Computed properties of La4GeZrO10 (Amm2)

La4GeZrO10 was derived from La4HfZrO10 (Amm2; itself made from La2HfO5 by substitution) by replacing Hf by Ge.

How was it computed?
Structure relaxed by r2SCAN in the program VASP. Also run on that structure: the hybrid HSE06 (VASP). Relaxed separately: PBEsol (VASP).

Computing times, on virtual CPUs of a shared Intel Xeon server
Method | k-points | One run
r2SCAN (VASP) | 3×9×9 | 8.7 min on 16 CPUs
PBEsol (VASP) | 3×9×9 | 3.9 min on 16 CPUs
rSCAN (VASP) | 3×9×9 | 10 min on 8 CPUs
HSE06 (VASP) | 2×5×5 | 2.2 h on 16 CPUs
One run is the wall time to compute the 16-atom cell from scratch, at fixed geometry with those k-points, plus any analysis of its bands, orbitals and charges, which differs between methods.

A machine-learned potential finds that this structure, once disturbed, distorts and gains at least 34 meV per atom. Optical values are for the mean permittivity over polarisations, from direct transitions, broadened by 0.1 eV or more, and lack excitons, local fields and phonons. They have a k-mesh of their own (4×12×12), which can leave them a few per cent off. For HSE06 they come from the transitions of r2SCAN, all moved by the difference between the direct gaps, which can jump by a few tenths of an eV where that gap changes its k-point or its bands. The onset of absorption is not the band gap. In tests on known crystals, it was typically 23% too low in PBEsol and 8% too low in r2SCAN, but 9% too high with the hybrid HSE06. In tests on transparent crystals, the index at 589 nm was typically 11% too high in PBEsol and 6% too high in r2SCAN, and 3 or 4% off with the hybrid HSE06.

Where are the atoms?
The crystal is orthorhombic (Amm2). Its primitive cell in extended XYZ format, in Å:
16
Lattice="10.9005 0 0 0 2.0889 5.938 0 -2.0889 5.938" pbc="T T T"
O 6.919 0 0.579
O 3.693 0 3.304
O 3.981 0 0.579
O 7.207 0 3.304
O 0 0 3.488
O 5.45 0 8.523
O 1.312 0 11.217
O 9.589 0 11.217
O 1.44 0 8.568
O 9.46 0 8.568
Zr 5.45 0 1.987
La 1.814 0 1.661
La 9.086 0 1.661
La 7.458 0 10.221
La 3.442 0 10.221
Ge 0 0 9.91

What does the calculation predict?
Property | r2SCAN | HSE06 | PBEsol
Band gap (eV) | 3.44 | 4.58 | 3.02
Formation energy (eV/atom) | −3.313 | n/a | −3.119
Volume per atom (Å³) | 16.90 | n/a | 16.65
Onset of strong absorption (10 per μm), in eV | 4.81 | 5.81 | 4.31
Reflectance at 589 nm (%) | 11.7 | 10.1 | 13.6
Refractive index at 589 nm | 2.04 | 1.93 | 2.17

In r2SCAN the gap is indirect; the valence edge is mainly O p.

What is known of its stability?
At 0 K, the machine-learned potential MACE-MPA-0 finds it unstable, with imaginary vibration at the zone centre (down to 207i cm⁻¹).